Relaxed structures: Sb2SeTe2

In Sb2SeTe2, every Sb atom was replaced by Sc or Ga. Each began in the structure of Sb2SeTe2, and the atoms and the lattice relaxed within its symmetry.

Sb2SeTe2 (R-3m), relaxed in optPBE-vdW (VASP):
{"group": "R-3m", "cell": {"a": 4.274, "c": 30.849}, "sites": [["Sb", "6c", 0, 0, 0.3922], ["Se", "3a", 0, 0, 0], ["Te", "6c", 0, 0, 0.2175]]}

Sb2SeTe2 (R-3m), relaxed in optB88-vdW (SIESTA):
{"group": "R-3m", "cell": {"a": 4.277, "c": 30.161}, "sites": [["Sb", "6c", 0, 0, 0.3937], ["Se", "3a", 0, 0, 0], ["Te", "6c", 0, 0, 0.2144]]}

Sc2SeTe2 (R-3m), relaxed in optPBE-vdW (VASP):
{"group": "R-3m", "cell": {"a": 4.031, "c": 30.307}, "sites": [["Sc", "6c", 0, 0, 0.39], ["Se", "3a", 0, 0, 0], ["Te", "6c", 0, 0, 0.2228]]}

Ga2SeTe2 (R-3m), unstable to distortion according to a learned potential, relaxed in optPBE-vdW (VASP):
{"group": "R-3m", "cell": {"a": 4.046, "c": 27.892}, "sites": [["Ga", "6c", 0, 0, 0.395], ["Se", "3a", 0, 0, 0], ["Te", "6c", 0, 0, 0.2196]]}

Ga2SeTe2 (R-3m), unstable to distortion according to a learned potential, relaxed in optB88-vdW (SIESTA):
{"group": "R-3m", "cell": {"a": 4.061, "c": 27.541}, "sites": [["Ga", "6c", 0, 0, 0.3954], ["Se", "3a", 0, 0, 0], ["Te", "6c", 0, 0, 0.2183]]}

Ga2SeTe2 (R-3m), held on the lattice of Sb2SeTe2, relaxed in optPBE-vdW (VASP):
{"group": "R-3m", "cell": {"a": 4.274, "c": 30.835}, "sites": [["Ga", "6c", 0, 0, 0.3907], ["Se", "3a", 0, 0, 0], ["Te", "6c", 0, 0, 0.2324]]}
